Relaxed structures: FeGa2Te4

One point defect at a time was put into FeGa2Te4: Ga vacancy; Te vacancy; Fe interstitial. The perfect cell has 28 atoms. Its lattice was held, and the atoms relaxed.

A neutral Ga vacancy in FeGa2Te4 (P-42m), 28-atom cell, spin-polarized, not the ground state, relaxed in PBEsol:
{"group": "I222", "cell": {"a": 11.705, "b": 11.705, "c": 11.912}, "sites": [["Fe", "8k", 0.2425, 0.4985, 0.7516], ["Ga", "2a", 0, 0, 0], ["Ga", "2b", 0, 0.5, 0.5], ["Ga", "2d", 0, 0.5, 0], ["Ga", "8k", 0.2456, 0.2554, 0.9999], ["Te", "8k", 0.11, 0.3637, 0.1436], ["Te", "8k", 0.1172, 0.3629, 0.6357], ["Te", "8k", 0.1226, 0.1289, 0.86], ["Te", "8k", 0.1296, 0.0882, 0.3961]]}

A neutral Te vacancy in FeGa2Te4 (P-42m), 28-atom cell, spin-polarized, not the ground state, relaxed in PBEsol:
27
Lattice="-5.8526 -5.8526 5.9559 5.8526 -5.8526 -5.9559 5.8526 -5.8526 5.9559" pbc="T T T"
Ga 5.818 -8.806 -2.925
Ga 2.899 -5.888 -2.925
Te 4.283 -10.182 -1.284
Te 1.523 -7.422 -1.284
Fe 5.819 -5.886 -0.132
Fe -0.05 -0.05 0.051
Te 7.403 -10.187 1.346
Te 1.519 -4.303 1.346
Te 1.5 -10.205 1.35
Te 4.371 -7.335 1.365
Ga 3.039 -11.803 2.903
Ga -0.097 -8.666 2.903
Ga 5.903 -8.753 3.004
Ga 2.952 -5.802 3.004
Te 4.396 -15.992 4.614
Te 1.594 -13.261 4.607
Te 4.316 -10.177 4.574
Te -1.556 -10.111 4.607
Te 1.528 -7.39 4.574
Te -4.287 -7.309 4.614
Fe 5.817 -11.709 5.964
Fe -0.003 -5.889 5.964
Te 4.237 -7.468 7.341
Te 4.127 -12.994 7.357
Te -1.289 -7.578 7.357
Ga 2.467 -11.243 8.856
Ga 0.463 -9.239 8.856

A neutral Fe interstitial in FeGa2Te4 (P-42m), 28-atom cell, spin-polarized, not the ground state, relaxed in PBEsol:
{"group": "I-42m", "cell": {"a": 11.705, "c": 11.912}, "sites": [["Fe", "2a", 0, 0, 0], ["Fe", "4d", 0, 0.5, 0.25], ["Fe", "4e", 0, 0, 0.2415], ["Ga", "8f", 0, 0.2581, 0], ["Ga", "8g", 0, 0.2467, 0.5], ["Te", "8i", 0.1306, 0.1306, 0.6409], ["Te", "8i", 0.1325, 0.1325, 0.1354], ["Te", "16j", 0.1303, 0.3664, 0.3608]]}
